Relaxed structures: InMn2AlSn2

In InMn2AlSn2, the spins of the Mn atoms were started parallel, alternating in sign from one plane of Mn to the next, or absent. The atoms, the lattice and the sizes of the moments relaxed in each state.

InMn2AlSn2 (P4mm), spins alternating (001) planes, relaxed in PBE (VASP):
{"group": "P4mm", "cell": {"a": 4.296, "c": 6.4}, "sites": [["Al", "1a", 0, 0, 0.7388], ["In", "1b", 0.5, 0.5, 0.274], ["Mn", "2c", 0, 0.5, 0.9893], ["Sn", "1a", 0, 0, 0.2913], ["Sn", "1b", 0.5, 0.5, 0.7173]]}

InMn2AlSn2 (P4mm), spins alternating (100) planes, relaxed in PBE (VASP):
{"group": "P4mm", "cell": {"a": 4.342, "c": 6.379}, "sites": [["Al", "1a", 0, 0, 0.7368], ["In", "1b", 0.5, 0.5, 0.2758], ["Mn", "2c", 0, 0.5, 0.9908], ["Sn", "1a", 0, 0, 0.2842], ["Sn", "1b", 0.5, 0.5, 0.7217]]}

InMn2AlSn2 (started in P4mm), spins alternating (110) planes, relaxed in PBE (VASP):
{"group": "Cmm2", "cell": {"a": 5.978, "b": 6.296, "c": 6.304}, "sites": [["Al", "2a", 0, 0, 0.2583], ["In", "2b", 0, 0.5, 0.7269], ["Mn", "4c", 0.25, 0.25, 0.0105], ["Sn", "2a", 0, 0, 0.7141], ["Sn", "2b", 0, 0.5, 0.2796]]}

InMn2AlSn2 (P4mm), no spin, relaxed in PBE (VASP):
{"group": "P4mm", "cell": {"a": 4.293, "c": 6.08}, "sites": [["Al", "1a", 0, 0, 0.7577], ["In", "1b", 0.5, 0.5, 0.2664], ["Mn", "2c", 0, 0.5, 0.9878], ["Sn", "1a", 0, 0, 0.2717], ["Sn", "1b", 0.5, 0.5, 0.7287]]}
